Computed properties of Y4ZrCu (P4/mmm)

Y4ZrCu was built from Sc4ZrCu (P4/mmm) by replacing Sc by Y.

Method
Structure relaxed by r2SCAN in our DFT code. Relaxed separately: PBEsol (our DFT code).

Computing times, on virtual CPUs of a shared AMD EPYC server
Method | k-points | One run
r2SCAN (our DFT code) | 13×13×3 | 53 s on 1 CPU
PBEsol (our DFT code) | 13×13×3 | 33 s on 1 CPU
r2SCAN+SOC (our DFT code) | 13×13×3 | 47 s on 2 CPUs
HSE06 (our DFT code) | 11×11×3 | 45 s on 8 CPUs
One run is the wall time to compute the 6-atom cell from scratch, at fixed geometry with those k-points, plus any analysis of its bands, orbitals and charges, which differs between methods.

The plasma energy is the unscreened one, from the bands' slopes on the Fermi surface, which was sampled on a fine grid of its own, and not on the k-mesh. It is not the plasmon's energy, which is shifted by transitions between bands. Among metals that have been measured, Drude fits to optical data mostly come within 10% of such values for simple and noble metals. They are up to about 40% lower for transition metals and their compounds, and lower still for strongly correlated ones. The mean over directions is a root mean square, and can be far from the value in any one direction: here the values in the basal plane and along c differ by a factor of up to 2.2. The product ρλ of resistivity and mean free path follows from the Fermi surface alone, which was sampled on a fine grid of its own, and not on the k-mesh. It assumes one mean free path λ for all electrons, and gives neither ρ nor λ by itself. The smaller it is, the less resistivity a thin film's or wire's surfaces add. As a guide to real films it is rough: among metals that have been measured, fits to resistivity against thickness match it for some, and are larger for most, at times tenfold. The mean over directions is a harmonic one, and can be far from the value in any one direction: here the values in the basal plane and along c differ by a factor of up to 4.1.

Properties
Method | Formation energy (eV/atom) | Volume per atom (Å³) | Drude plasma energy (mean over directions), in eV | Resistivity times mean free path, ρλ (mean over directions), in 10⁻¹⁶ Ω m²
r2SCAN | −0.023 | 27.45 | 2.70 | 19.8
PBEsol | −0.020 | 25.87 | 2.96 | 15.9

It has no band gap in r2SCAN. It has none in HSE06 either.

Stability
At 0 K, PBEsol finds an imaginary vibration in a supercell of 192 atoms, which may only come from too few k-points, though PBEsol in the program VASP finds no imaginary vibration at the zone centre.

Structure
The crystal is tetragonal (P4/mmm). Its primitive cell in fractional coordinates:
a, b, c = 3.451, 3.451, 13.826 Å; α, β, γ = 90°, 90°, 90°
Y 0 0 0.3777
Y 0 0 0.6223
Y 0.5 0.5 0.1659
Y 0.5 0.5 0.8341
Cu 0.5 0.5 0.5
Zr 0 0 0